Relaxed structures: MoSe2

In MoSe2, one Mo atom in 8 was replaced by Li, Co or Pt. All runs used one cell of 24 atoms, in which the atoms and the lattice relaxed.

MoSe2 (P63/mmc), relaxed in r2SCAN+rVV10:
{"group": "P6_3/mmc", "cell": {"a": 3.305, "c": 13.098}, "sites": [["Mo", "2d", "1/3", "2/3", 0.75], ["Se", "4f", "1/3", "2/3", 0.1235]]}

Li substituting for Mo in MoSe2 (P63/mmc), 1 in 8, spin-polarized, relaxed in r2SCAN+rVV10:
{"group": "P-6m2", "cell": {"a": 6.661, "c": 13.043}, "sites": [["Li", "1a", 0, 0, 0], ["Mo", "1f", "2/3", "1/3", 0.5], ["Mo", "3j", 0.0089, 0.5044, 0], ["Mo", "3k", 0.1668, 0.3335, 0.5], ["Se", "2g", 0, 0, 0.3737], ["Se", "2i", "2/3", "1/3", 0.1237], ["Se", "6n", 0.1708, 0.3416, 0.1287], ["Se", "6n", 0.5, 0.0001, 0.3736]]}

Li substituting for Mo in MoSe2 (P63/mmc), 1 in 8, spin-polarized, relaxed in rVV10 (doubtful):
{"group": "P-6m2", "cell": {"a": 6.757, "c": 13.059}, "sites": [["Li", "1a", 0, 0, 0], ["Mo", "1f", "2/3", "1/3", 0.5], ["Mo", "3j", 0.009, 0.5045, 0], ["Mo", "3k", 0.1668, 0.3335, 0.5], ["Se", "2g", 0, 0, 0.3715], ["Se", "2i", "2/3", "1/3", 0.126], ["Se", "6n", 0.17, 0.34, 0.1306], ["Se", "6n", 0.5, 0.0001, 0.3713]]}

Co substituting for Mo in MoSe2 (P63/mmc), 1 in 8, spin-polarized, relaxed in r2SCAN+rVV10:
{"group": "P-6m2", "cell": {"a": 6.63, "c": 13.015}, "sites": [["Co", "1a", 0, 0, 0], ["Mo", "1f", "2/3", "1/3", 0.5], ["Mo", "3j", 0.5013, 0.0027, 0], ["Mo", "3k", 0.1667, 0.3334, 0.5], ["Se", "2g", 0, 0, 0.373], ["Se", "2i", "2/3", "1/3", 0.1282], ["Se", "6n", 0.0002, 0.5001, 0.3729], ["Se", "6n", 0.164, 0.3279, 0.1236]]}

Co substituting for Mo in MoSe2 (P63/mmc), 1 in 8, spin-polarized, relaxed in rVV10 (doubtful):
{"group": "P-6m2", "cell": {"a": 6.738, "c": 13.015}, "sites": [["Co", "1a", 0, 0, 0], ["Mo", "1f", "2/3", "1/3", 0.5], ["Mo", "3j", 0.5036, 0.0072, 0], ["Mo", "3k", 0.1666, 0.3333, 0.5], ["Se", "2g", 0, 0, 0.3709], ["Se", "2i", "2/3", "1/3", 0.1313], ["Se", "6n", 0.0003, 0.5002, 0.3706], ["Se", "6n", 0.1616, 0.3232, 0.1236]]}

Pt substituting for Mo in MoSe2 (P63/mmc), 1 in 8, relaxed in r2SCAN+rVV10:
24
Lattice="6.596 0.0659 -0.0339 -3.2409 5.8124 -0.01 -0.0757 -0.0706 13.0916" pbc="T T T"
Se 0.06 4.178 1.412
Se 1.683 0.908 1.578
Se 3.31 3.78 1.639
Se 5.113 1.045 1.777
Pt 0.276 2.355 3.027
Mo -1.604 4.726 3.24
Mo 3.293 1.832 3.327
Mo 1.661 4.842 3.281
Se 1.378 0.93 4.752
Se 3.318 3.801 4.894
Se 0.01 3.922 4.93
Se 4.702 0.816 5.116
Se 3.226 1.922 8.141
Se 1.614 4.825 8.142
Se -0.067 1.895 8.163
Se -1.687 4.8 8.155
Mo 1.587 0.935 9.807
Mo 4.884 0.966 9.784
Mo -0.032 3.842 9.803
Mo 3.266 3.866 9.783
Se 3.249 1.934 11.442
Se -1.678 4.813 11.447
Se 1.635 4.849 11.432
Se -0.054 1.908 11.459

Pt substituting for Mo in MoSe2 (P63/mmc), 1 in 8, relaxed in rVV10:
24
Lattice="6.6997 0.0661 -0.0279 -3.2926 5.9071 -0.0113 -0.0649 -0.0678 13.1132" pbc="T T T"
Se 0.055 4.245 1.381
Se 1.708 0.913 1.556
Se 3.355 3.843 1.62
Se 5.178 1.052 1.749
Pt 0.266 2.388 3.037
Mo -1.628 4.793 3.247
Mo 3.339 1.862 3.332
Mo 1.672 4.917 3.288
Se 1.408 0.933 4.793
Se 3.36 3.86 4.929
Se 0.003 3.99 4.981
Se 4.779 0.831 5.146
Se 3.296 1.961 8.133
Se -1.696 4.887 8.143
Se 1.659 4.912 8.135
Se -0.049 1.934 8.152
Mo 1.63 0.958 9.825
Mo 4.978 0.989 9.806
Mo -0.015 3.912 9.821
Mo 3.334 3.934 9.804
Se -0.038 1.946 11.505
Se 3.316 1.971 11.493
Se -1.69 4.899 11.489
Se 1.676 4.935 11.48
